Relaxed structures: Ni4BP

In Ni4BP, every Ni atom was replaced by Cu, Pt or Au. Each began in the structure of Ni4BP, and the atoms and the lattice relaxed within its symmetry.

Ni4BP (P4/mmm), relaxed in PBEsol (our DFT code):
{"group": "P4/mmm", "cell": {"a": 3.487, "c": 5.14}, "sites": [["B", "1a", 0, 0, 0], ["Ni", "4i", 0, 0.5, 0.2337], ["P", "1d", 0.5, 0.5, 0.5]]}

Ni4BP (P4/mmm), relaxed in LDA (VASP):
{"group": "P4/mmm", "cell": {"a": 3.455, "c": 5.116}, "sites": [["B", "1a", 0, 0, 0], ["Ni", "4i", 0, 0.5, 0.2326], ["P", "1d", 0.5, 0.5, 0.5]]}

Ni4BP (P4/mmm), relaxed in mBEEF (VASP):
{"group": "P4/mmm", "cell": {"a": 3.484, "c": 5.139}, "sites": [["B", "1a", 0, 0, 0], ["Ni", "4i", 0, 0.5, 0.233], ["P", "1d", 0.5, 0.5, 0.5]]}

Cu4BP (P4/mmm), relaxed in PBEsol (our DFT code):
{"group": "P4/mmm", "cell": {"a": 3.599, "c": 5.428}, "sites": [["B", "1a", 0, 0, 0], ["Cu", "4i", 0, 0.5, 0.2239], ["P", "1d", 0.5, 0.5, 0.5]]}

Cu4BP (P4/mmm), relaxed in LDA (VASP):
{"group": "P4/mmm", "cell": {"a": 3.564, "c": 5.405}, "sites": [["B", "1a", 0, 0, 0], ["Cu", "4i", 0, 0.5, 0.2229], ["P", "1d", 0.5, 0.5, 0.5]]}

Cu4BP (P4/mmm), relaxed in mBEEF (VASP):
{"group": "P4/mmm", "cell": {"a": 3.649, "c": 5.371}, "sites": [["B", "1a", 0, 0, 0], ["Cu", "4i", 0, 0.5, 0.2261], ["P", "1d", 0.5, 0.5, 0.5]]}

Pt4BP (P4/mmm), unstable to distortion according to a learned potential, relaxed in PBEsol (our DFT code):
{"group": "P4/mmm", "cell": {"a": 3.821, "c": 5.759}, "sites": [["B", "1a", 0, 0, 0], ["P", "1d", 0.5, 0.5, 0.5], ["Pt", "4i", 0, 0.5, 0.2365]]}

Pt4BP (P4/mmm), unstable to distortion according to a learned potential, relaxed in LDA (VASP):
{"group": "P4/mmm", "cell": {"a": 3.804, "c": 5.759}, "sites": [["B", "1a", 0, 0, 0], ["P", "1d", 0.5, 0.5, 0.5], ["Pt", "4i", 0, 0.5, 0.2356]]}

Pt4BP (P4/mmm), unstable to distortion according to a learned potential, relaxed in mBEEF (VASP):
{"group": "P4/mmm", "cell": {"a": 3.793, "c": 5.699}, "sites": [["B", "1a", 0, 0, 0], ["P", "1d", 0.5, 0.5, 0.5], ["Pt", "4i", 0, 0.5, 0.2373]]}

Au4BP (P4/mmm), unstable to distortion according to a learned potential, relaxed in PBEsol (our DFT code):
{"group": "P4/mmm", "cell": {"a": 3.974, "c": 6.195}, "sites": [["Au", "4i", 0, 0.5, 0.2216], ["B", "1a", 0, 0, 0], ["P", "1d", 0.5, 0.5, 0.5]]}

Au4BP (P4/mmm), unstable to distortion according to a learned potential, relaxed in LDA (VASP):
{"group": "P4/mmm", "cell": {"a": 3.944, "c": 6.186}, "sites": [["Au", "4i", 0, 0.5, 0.2207], ["B", "1a", 0, 0, 0], ["P", "1d", 0.5, 0.5, 0.5]]}

Au4BP (P4/mmm), unstable to distortion according to a learned potential, relaxed in mBEEF (VASP):
{"group": "P4/mmm", "cell": {"a": 3.951, "c": 6.203}, "sites": [["Au", "4i", 0, 0.5, 0.2203], ["B", "1a", 0, 0, 0], ["P", "1d", 0.5, 0.5, 0.5]]}

Cu4BP (P4/mmm), held on the lattice of Ni4BP, relaxed in r2SCAN (our DFT code):
{"group": "P4/mmm", "cell": {"a": 3.501, "c": 5.142}, "sites": [["B", "1a", 0, 0, 0], ["Cu", "4i", 0, 0.5, 0.2282], ["P", "1d", 0.5, 0.5, 0.5]]}

Cu4BP (P4/mmm), held on the lattice of Ni4BP, relaxed in PBEsol (our DFT code):
{"group": "P4/mmm", "cell": {"a": 3.487, "c": 5.139}, "sites": [["B", "1a", 0, 0, 0], ["Cu", "4i", 0, 0.5, 0.2281], ["P", "1d", 0.5, 0.5, 0.5]]}

Cu4BP (P4/mmm), held on the lattice of Ni4BP, relaxed in LDA (VASP):
{"group": "P4/mmm", "cell": {"a": 3.455, "c": 5.116}, "sites": [["B", "1a", 0, 0, 0], ["Cu", "4i", 0, 0.5, 0.2271], ["P", "1d", 0.5, 0.5, 0.5]]}

Cu4BP (P4/mmm), held on the lattice of Ni4BP, relaxed in mBEEF (VASP):
{"group": "P4/mmm", "cell": {"a": 3.484, "c": 5.139}, "sites": [["B", "1a", 0, 0, 0], ["Cu", "4i", 0, 0.5, 0.2265], ["P", "1d", 0.5, 0.5, 0.5]]}
